Relaxed structures: Pb7STe6

In Pb7STe6, every Pb atom was replaced by Sn or Eu. Each began in the structure of Pb7STe6, and the atoms and the lattice relaxed within its symmetry.

Sn7STe6 (C2/m), relaxed in PBEsol (VASP):
{"group": "C2/m", "cell": {"a": 14.579, "b": 4.403, "c": 13.122, "beta": 96.26}, "sites": [["S", "2a", 0, 0, 0], ["Sn", "2d", 0, 0.5, 0.5], ["Sn", "4i", 0.075, 0, 0.8009], ["Sn", "4i", 0.1268, 0.5, 0.0622], ["Sn", "4i", 0.2115, 0, 0.3559], ["Te", "4i", 0.0653, 0.5, 0.2826], ["Te", "4i", 0.143, 0, 0.5788], ["Te", "4i", 0.2273, 0.5, 0.8619]]}

Sn7STe6 (C2/m), held on the lattice of Pb7STe6, relaxed in r2SCAN (VASP):
{"group": "C2/m", "cell": {"a": 15.148, "b": 4.568, "c": 13.68, "beta": 95.91}, "sites": [["S", "2a", 0, 0, 0], ["Sn", "2d", 0, 0.5, 0.5], ["Sn", "4i", 0.0694, 0, 0.798], ["Sn", "4i", 0.1274, 0.5, 0.0659], ["Sn", "4i", 0.2211, 0, 0.3476], ["Te", "4i", 0.0661, 0.5, 0.2812], ["Te", "4i", 0.1408, 0, 0.5821], ["Te", "4i", 0.227, 0.5, 0.8618]]}

Sn7STe6 (C2/m), held on the lattice of Pb7STe6, relaxed in PBEsol (VASP):
{"group": "C2/m", "cell": {"a": 14.933, "b": 4.504, "c": 13.481, "beta": 95.94}, "sites": [["S", "2a", 0, 0, 0], ["Sn", "2d", 0, 0.5, 0.5], ["Sn", "4i", 0.0726, 0, 0.7997], ["Sn", "4i", 0.1279, 0.5, 0.0637], ["Sn", "4i", 0.2144, 0, 0.3539], ["Te", "4i", 0.0664, 0.5, 0.2828], ["Te", "4i", 0.1425, 0, 0.5786], ["Te", "4i", 0.2257, 0.5, 0.8615]]}
